Relaxed structures: Ga3P2As

One point defect at a time was put into Ga3P2As: Ga vacancy (site 3 of 4); As vacancy; P-on-As antisite. The perfect cell has 24 atoms. Its lattice was held, and the atoms relaxed.

A neutral Ga vacancy (site 3 of 4) in Ga3P2As (P-4m2), 24-atom cell, relaxed in PBEsol (VASP):
{"group": "I-42m", "cell": {"a": 5.511, "c": 33.038}, "sites": [["As", "8i", 0.2495, 0.2495, 0.7945], ["Ga", "2b", 0, 0, 0.5], ["Ga", "4d", 0, 0.5, 0.25], ["Ga", "4e", 0, 0, 0.1603], ["Ga", "4e", 0, 0, 0.3393], ["Ga", "8h", 0, 0.5, 0.0772], ["P", "8i", 0.2416, 0.2416, 0.9632], ["P", "8i", 0.2488, 0.2488, 0.6197]]}

A neutral As vacancy in Ga3P2As (P-4m2), 24-atom cell, spin-polarized, relaxed in PBEsol (VASP):
23
Lattice="-3.8972 0 -3.8972 -3.8972 0 3.8972 3.8972 16.5188 0" pbc="T T T"
Ga -1.685 8.032 -2.133
Ga -1.914 13.803 -1.952
Ga -2.065 2.797 -1.921
As 0.23 9.546 -1.893
P 0.015 15.185 -1.925
P -4.03 4.206 -1.782
Ga -0.036 0.023 0.016
Ga -3.943 0.053 0.016
P -5.925 1.431 0.016
P -1.993 1.41 0.016
Ga -0.489 5.081 0.016
Ga -4.422 6.002 0.016
As -2.057 6.871 0.016
Ga -3.742 11.01 0.016
Ga 0.061 11.073 0.016
P 2.049 12.4 0.016
P -1.872 12.457 0.016
P -4.03 4.206 1.813
As 0.23 9.546 1.924
Ga -2.065 2.797 1.952
Ga -1.914 13.803 1.983
P 0.015 15.185 1.956
Ga -1.685 8.032 2.164

A neutral P-on-As antisite in Ga3P2As (P-4m2), 24-atom cell, relaxed in PBEsol (VASP):
24
Lattice="-3.8972 0 -3.8972 -3.8972 0 3.8972 3.8972 16.5188 0" pbc="T T T"
Ga -1.949 8.214 -1.996
Ga -1.949 13.829 -1.957
Ga -1.949 2.708 -1.935
P -3.897 4.06 -1.949
As 0 9.669 -1.949
P 0 15.179 -1.949
Ga -7.787 0.01 0
Ga -3.905 0.01 0
P -1.949 1.347 0
P -5.846 1.371 0
Ga -3.939 5.409 0
Ga 0.042 5.409 0
P -5.846 6.81 0
As -1.949 6.816 0
Ga -3.882 11.126 0
Ga -0.015 11.126 0
P -1.949 12.489 0
P 1.949 12.463 0
Ga -1.949 2.708 1.935
P -3.897 4.06 1.949
As 0 9.669 1.949
P 0 15.179 1.949
Ga -1.949 8.214 1.996
Ga -1.949 13.829 1.957
